Relaxed structures: ScGa

Films of ScGa with (100) faces were cut to different thicknesses. Each has the bulk's composition, and bare surfaces. The in-plane lattice was held at the bulk's, and all atoms relaxed.

ScGa (Cmcm), relaxed in r2SCAN:
{"group": "Cmcm", "cell": {"a": 4.049, "b": 10.169, "c": 3.868}, "sites": [["Ga", "4c", 0, 0.4194, 0.75], ["Sc", "4c", 0, 0.1377, 0.75]]}

ScGa (Cmcm), relaxed in PBEsol:
{"group": "Cmcm", "cell": {"a": 3.988, "b": 10.137, "c": 3.837}, "sites": [["Ga", "4c", 0, 0.4188, 0.75], ["Sc", "4c", 0, 0.1393, 0.75]]}

ScGa (Cmcm), relaxed in r2SCAN+SOC:
{"group": "Cmcm", "cell": {"a": 4.049, "b": 10.169, "c": 3.868}, "sites": [["Ga", "4c", 0, 0.4194, 0.75], ["Sc", "4c", 0, 0.1377, 0.75]]}

The (100) surface of ScGa (Cmcm), 4.0 Å film, relaxed in r2SCAN:
8
Lattice="3.8704 0 0 0 10.1731 0 0 0 14.9802" pbc="T T F"
Ga 0.967 0.781 6.614
Ga 2.902 9.392 6.614
Sc 0.967 3.6 6.652
Sc 2.902 6.573 6.652
Sc 2.902 1.487 8.329
Sc 0.967 8.687 8.329
Ga 2.902 4.305 8.367
Ga 0.967 5.868 8.367

The (100) surface of ScGa (Cmcm), 4.0 Å film, relaxed in PBEsol:
8
Lattice="3.8369 0 0 0 10.1368 0 0 0 14.9802" pbc="T T F"
Ga 0.959 0.791 6.56
Ga 2.877 9.346 6.56
Sc 0.959 3.594 6.694
Sc 2.877 6.543 6.694
Sc 2.877 1.475 8.286
Sc 0.959 8.662 8.286
Ga 2.877 4.277 8.421
Ga 0.959 5.86 8.421

The (100) surface of ScGa (Cmcm), 4.0 Å film, relaxed in r2SCAN+SOC:
8
Lattice="3.8684 0 0 0 10.1691 0 0 0 14.9802" pbc="T T F"
Ga 0.967 0.781 6.613
Ga 2.901 9.388 6.613
Sc 0.967 3.598 6.652
Sc 2.901 6.572 6.652
Sc 2.901 1.487 8.328
Sc 0.967 8.682 8.328
Ga 2.901 4.304 8.367
Ga 0.967 5.865 8.367

The (100) surface of ScGa (Cmcm), 7.9 Å film, relaxed in r2SCAN:
16
Lattice="3.8704 0 0 0 10.1731 0 0 0 18.9407" pbc="T T F"
Sc 0.967 3.636 6.628
Sc 2.902 6.538 6.628
Ga 0.967 0.791 6.722
Ga 2.902 9.382 6.722
Ga 2.902 4.267 8.43
Ga 0.967 5.906 8.43
Sc 2.902 1.482 8.523
Sc 0.967 8.691 8.523
Sc 0.967 3.604 10.418
Sc 2.902 6.569 10.418
Ga 0.967 0.819 10.51
Ga 2.902 9.354 10.51
Ga 2.902 4.296 12.219
Ga 0.967 5.877 12.219
Sc 2.902 1.451 12.313
Sc 0.967 8.722 12.313

The (100) surface of ScGa (Cmcm), 7.9 Å film, relaxed in PBEsol:
16
Lattice="3.8369 0 0 0 10.1368 0 0 0 18.9407" pbc="T T F"
Ga 0.959 0.816 6.714
Sc 0.958 3.638 6.67
Sc 2.877 6.498 6.67
Ga 2.877 9.32 6.714
Sc 2.877 1.491 8.517
Ga 2.877 4.247 8.475
Ga 0.958 5.889 8.475
Sc 0.959 8.646 8.517
Sc 0.958 3.578 10.424
Sc 2.877 6.559 10.424
Ga 0.959 0.821 10.466
Ga 2.877 9.316 10.466
Ga 2.877 4.252 12.227
Ga 0.958 5.885 12.227
Sc 2.877 1.43 12.271
Sc 0.959 8.707 12.271

The (100) surface of ScGa (Cmcm), 7.9 Å film, relaxed in r2SCAN+SOC:
16
Lattice="3.8684 0 0 0 10.1691 0 0 0 18.9407" pbc="T T F"
Sc 0.966 3.635 6.625
Sc 2.901 6.534 6.625
Ga 0.966 0.792 6.717
Ga 2.901 9.377 6.717
Ga 2.901 4.265 8.43
Ga 0.966 5.904 8.43
Sc 2.901 1.48 8.522
Sc 0.966 8.689 8.522
Sc 0.966 3.604 10.419
Sc 2.901 6.565 10.419
Ga 0.966 0.819 10.511
Ga 2.901 9.35 10.511
Ga 2.901 4.293 12.224
Ga 0.966 5.876 12.224
Sc 2.901 1.449 12.316
Sc 0.966 8.72 12.316

The (100) surface of ScGa (Cmcm), 11.9 Å film, relaxed in r2SCAN:
24
Lattice="3.8704 0 0 0 10.1731 0 0 0 22.9012" pbc="T T F"
Ga 0.967 0.816 6.593
Sc 0.967 3.663 6.563
Sc 2.902 6.51 6.563
Ga 2.902 9.357 6.593
Ga 2.902 4.265 8.419
Ga 0.967 5.908 8.419
Sc 2.902 1.447 8.465
Sc 0.967 8.726 8.465
Sc 0.967 3.658 10.439
Sc 2.902 6.516 10.439
Ga 0.967 0.824 10.47
Ga 2.902 9.349 10.47
Ga 2.902 4.263 12.431
Ga 0.967 5.91 12.431
Sc 2.902 1.429 12.463
Sc 0.967 8.744 12.463
Sc 0.967 3.64 14.436
Sc 2.902 6.533 14.436
Ga 0.967 0.822 14.482
Ga 2.902 9.352 14.482
Sc 2.902 1.423 16.338
Ga 2.902 4.27 16.308
Ga 0.967 5.903 16.308
Sc 0.967 8.75 16.338

The (100) surface of ScGa (Cmcm), 11.9 Å film, relaxed in PBEsol:
24
Lattice="3.8369 0 0 0 10.1368 0 0 0 22.9012" pbc="T T F"
Sc 0.958 3.648 6.648
Sc 2.877 6.488 6.648
Ga 0.958 0.826 6.673
Ga 2.877 9.311 6.673
Sc 2.877 1.463 8.509
Ga 2.877 4.249 8.481
Ga 0.958 5.888 8.481
Sc 0.958 8.674 8.509
Ga 0.958 0.827 10.475
Sc 0.958 3.63 10.467
Sc 2.877 6.507 10.467
Ga 2.877 9.31 10.475
Sc 2.877 1.439 12.434
Ga 2.877 4.242 12.426
Ga 0.958 5.895 12.426
Sc 0.958 8.698 12.434
Ga 0.958 0.82 14.42
Sc 0.958 3.606 14.393
Sc 2.877 6.531 14.393
Ga 2.877 9.317 14.42
Ga 2.877 4.243 16.228
Ga 0.958 5.894 16.228
Sc 2.877 1.42 16.254
Sc 0.958 8.717 16.254

The (100) surface of ScGa (Cmcm), 11.9 Å film, relaxed in r2SCAN+SOC:
24
Lattice="3.8684 0 0 0 10.1691 0 0 0 22.9012" pbc="T T F"
Ga 0.966 0.816 6.589
Sc 0.966 3.662 6.559
Sc 2.9 6.507 6.559
Ga 2.9 9.353 6.589
Ga 2.9 4.263 8.417
Ga 0.966 5.906 8.417
Sc 2.9 1.446 8.463
Sc 0.966 8.724 8.463
Sc 0.966 3.657 10.438
Sc 2.9 6.512 10.438
Ga 0.966 0.823 10.47
Ga 2.9 9.346 10.47
Ga 2.9 4.261 12.432
Ga 0.966 5.908 12.432
Sc 2.9 1.428 12.463
Sc 0.966 8.741 12.463
Sc 0.966 3.639 14.438
Sc 2.9 6.53 14.438
Ga 0.966 0.821 14.484
Ga 2.9 9.348 14.484
Sc 2.9 1.422 16.342
Ga 2.9 4.268 16.312
Ga 0.966 5.901 16.312
Sc 0.966 8.747 16.342

The (100) surface of ScGa (Cmcm), 15.8 Å film, relaxed in r2SCAN:
32
Lattice="3.8704 0 0 0 10.1731 0 0 0 26.8617" pbc="T T F"
Ga 0.966 0.815 6.542
Sc 0.966 3.668 6.504
Sc 2.902 6.505 6.504
Ga 2.902 9.359 6.542
Sc 2.902 1.453 8.411
Ga 2.902 4.267 8.377
Ga 0.966 5.906 8.377
Sc 0.966 8.72 8.411
Ga 0.966 0.82 10.42
Sc 0.966 3.664 10.393
Sc 2.902 6.509 10.393
Ga 2.902 9.353 10.42
Sc 2.902 1.403 12.425
Ga 2.902 4.27 12.412
Ga 0.966 5.903 12.412
Sc 0.966 8.77 12.425
Ga 0.966 0.816 14.449
Sc 0.966 3.683 14.437
Sc 2.902 6.49 14.437
Ga 2.902 9.357 14.449
Ga 2.902 4.267 16.441
Ga 0.966 5.906 16.441
Sc 2.902 1.423 16.468
Sc 0.966 8.751 16.468
Ga 0.966 0.819 18.485
Sc 0.966 3.634 18.45
Sc 2.902 6.539 18.45
Ga 2.902 9.354 18.485
Ga 2.902 4.272 20.319
Ga 0.966 5.901 20.319
Sc 2.902 1.419 20.357
Sc 0.966 8.754 20.357

The (100) surface of ScGa (Cmcm), 15.8 Å film, relaxed in PBEsol:
32
Lattice="3.8369 0 0 0 10.1368 0 0 0 26.8617" pbc="T T F"
Sc 0.958 3.65 6.627
Sc 2.876 6.487 6.627
Ga 0.958 0.824 6.659
Ga 2.876 9.313 6.659
Sc 2.876 1.465 8.496
Ga 2.876 4.25 8.47
Ga 0.958 5.887 8.47
Sc 0.958 8.672 8.496
Ga 0.958 0.824 10.466
Sc 0.958 3.633 10.454
Sc 2.876 6.504 10.454
Ga 2.876 9.313 10.466
Sc 2.876 1.415 12.438
Ga 2.876 4.247 12.432
Ga 0.958 5.89 12.432
Sc 0.958 8.722 12.438
Ga 0.958 0.821 14.43
Sc 0.958 3.654 14.424
Sc 2.876 6.483 14.424
Ga 2.876 9.315 14.43
Sc 2.876 1.436 16.407
Ga 2.876 4.244 16.396
Ga 0.958 5.892 16.396
Sc 0.958 8.701 16.407
Ga 0.958 0.818 18.392
Sc 0.958 3.603 18.366
Sc 2.876 6.534 18.366
Ga 2.876 9.318 18.392
Sc 2.876 1.418 20.234
Ga 2.876 4.244 20.202
Ga 0.958 5.892 20.202
Sc 0.958 8.719 20.234

The (100) surface of ScGa (Cmcm), 15.8 Å film, relaxed in r2SCAN+SOC:
32
Lattice="3.8684 0 0 0 10.1691 0 0 0 26.8617" pbc="T T F"
Ga 0.966 0.815 6.537
Sc 0.966 3.667 6.5
Sc 2.9 6.502 6.5
Ga 2.9 9.354 6.537
Sc 2.9 1.452 8.408
Ga 2.9 4.266 8.374
Ga 0.966 5.903 8.374
Sc 0.966 8.718 8.408
Ga 0.966 0.82 10.418
Sc 0.966 3.663 10.392
Sc 2.9 6.506 10.392
Ga 2.9 9.349 10.418
Sc 2.9 1.402 12.424
Ga 2.9 4.268 12.412
Ga 0.966 5.901 12.412
Sc 0.966 8.767 12.424
Ga 0.966 0.816 14.45
Sc 0.966 3.682 14.438
Sc 2.9 6.487 14.438
Ga 2.9 9.353 14.45
Ga 2.9 4.265 16.443
Ga 0.966 5.904 16.443
Sc 2.9 1.421 16.47
Sc 0.966 8.748 16.47
Ga 0.966 0.819 18.487
Sc 0.966 3.633 18.454
Sc 2.9 6.536 18.454
Ga 2.9 9.35 18.487
Ga 2.9 4.27 20.325
Ga 0.966 5.899 20.325
Sc 2.9 1.418 20.362
Sc 0.966 8.752 20.362
